PtPd2NiSi4 (P4mm)

The starting structure is that of NiSi (Pmmn), with 1/2 of the Ni replaced by Pd and 1/4 of the Ni replaced by Pt in one ordered arrangement.

VASP relaxed the cell in PBEsol, with PBE PAW potentials (Si, Ni, Pd, Pt), a 450 eV cutoff, Gaussian smearing of 0.1 eV. A copy was also relaxed with the machine-learned potential MACE-MPA-0.

Computing times, on virtual CPUs of a shared server
Method | k-points | One run
PBEsol (VASP) | 11×11×4 | 1.7 min on 1 CPU
r2SCAN (VASP) | 11×11×4 | 3.4 min on 2 CPUs
MACE-MPA-0 | n/a | under 1 s on 1 CPU
One run is the wall time to compute the 8-atom cell from scratch, at fixed geometry with those k-points, plus any analysis of its bands, orbitals and charges, which differs between methods.

The density of states is a broadened average over interpolated bands, and can be 20% or more from the value at the Fermi level itself. The properties listed below are for a state with no moment on Ni. A review of the runs doubts the density of states, as the k-mesh, or the interpolation on it, may be too coarse.

Tetragonal, P4mm (No. 99), with a = 3.311 Å, c = 9.820 Å
Si 1a (0, 0, 0.078), 1b (1/2, 1/2, 0.433), 1a (0, 0, 0.582), 1b (1/2, 1/2, 0.914)
Ni 1b (1/2, 1/2, 0.666)
Pd 1a (0, 0, 0.335), 1b (1/2, 1/2, 0.165)
Pt 1a (0, 0, 0.827)

Property | PBEsol | MACE-MPA-0
Formation energy (eV/atom) | −0.582 | −0.486
Volume per atom (Å³) | 13.46 | 13.67
Bulk modulus (GPa) | n/a | 168
Density of states at E_F (states/eV per atom) | 0.27 | n/a

It has no band gap in PBEsol.

At 0 K, MACE-MPA-0 finds a vibration that is very soft or unstable.